Au2InSn (I-4m2)

This crystal was modelled from Au2PdSn (I-4m2) by replacing Pd by In.

PBEsol: plane-wave DFT (our DFT code), gave the structure
r2SCAN: meta-GGA DFT (our DFT code), relaxed for itself

Computing times, on virtual CPUs of a shared AMD EPYC server
Method | k-points | One run
PBEsol (our DFT code) | 12×12×12 | 55 s on 1 CPU
r2SCAN (our DFT code) | 12×12×12 | 90 s on 1 CPU
TM (VASP) | 12×12×12 | not given
HSE06 (our DFT code) | 10×10×10 | 55 s on 8 CPUs
One run is the wall time to compute the 4-atom cell from scratch, at fixed geometry with those k-points, plus any analysis of its bands, orbitals and charges, which differs between methods.

A machine-learned potential finds that this structure, once disturbed, distorts and gains at least 153 meV per atom. The plasma energy is the unscreened one, from the bands' slopes on the Fermi surface, which was sampled on a fine grid of its own, and not on the k-mesh. It is not the plasmon's energy, which is shifted by transitions between bands. Among metals that have been measured, Drude fits to optical data mostly come within 10% of such values for simple and noble metals. They are up to about 40% lower for transition metals and their compounds, and lower still for strongly correlated ones. The mean over directions is a root mean square. Spin-orbit coupling can matter with Au: in tests on metals with 5d elements, it lowered the plasma energy by 5% typically and 17% at most. The product ρλ of resistivity and mean free path follows from the Fermi surface alone, which was sampled on a fine grid of its own, and not on the k-mesh. It assumes one mean free path λ for all electrons, and gives neither ρ nor λ by itself. The smaller it is, the less resistivity a thin film's or wire's surfaces add. As a guide to real films it is rough: among metals that have been measured, fits to resistivity against thickness match it for some, and are larger for most, at times tenfold. The mean over directions is a harmonic one. Spin-orbit coupling can matter with Au: in tests on W and Pt, it raised ρλ by 10 to 25%.

The crystal is tetragonal (I-4m2). Its primitive cell in JSON:
{"lattice_angstrom": [[-2.1312, 2.1312, 4.4913], [2.1312, -2.1312, 4.4913], [2.1312, 2.1312, -4.4913]], "species": ["In", "Sn", "Au", "Au"], "fractional": [[0.5, 0.5, 0.0], [0.75, 0.25, 0.5], [0.0, 0.0, 0.0], [0.25, 0.75, 0.5]]}

Property | Method and value
Formation energy (eV/atom) | PBEsol gives −0.042, r2SCAN gives 0.022
Volume per atom (Å³) | PBEsol gives 20.40, r2SCAN gives 21.00
Drude plasma energy (mean over directions), in eV | PBEsol gives 7.27, r2SCAN gives 7.51
Resistivity times mean free path, ρλ (mean over directions), in 10⁻¹⁶ Ω m² | PBEsol gives 10.7, r2SCAN gives 10.7

It has no band gap in PBEsol. It has none in HSE06 either. The machine-learned potential MACE-MPA-0 has no result, as it relaxes the crystal to another structure.

At 0 K, PBEsol finds it unstable against strain.